Relaxed structures: Pb3STe2

In Pb3STe2, every Pb atom was replaced by Zn, Ge, Cd or Sn. Each began in the structure of Pb3STe2, and the atoms and the lattice relaxed within its symmetry.

Cd3STe2 (P-3m1), unstable to distortion according to a learned potential, relaxed in PBE (VASP):
{"group": "P-3m1", "cell": {"a": 4.169, "c": 10.391}, "sites": [["Cd", "1b", 0, 0, 0.5], ["Cd", "2d", "1/3", "2/3", 0.856], ["S", "1a", 0, 0, 0], ["Te", "2d", "1/3", "2/3", 0.3232]]}
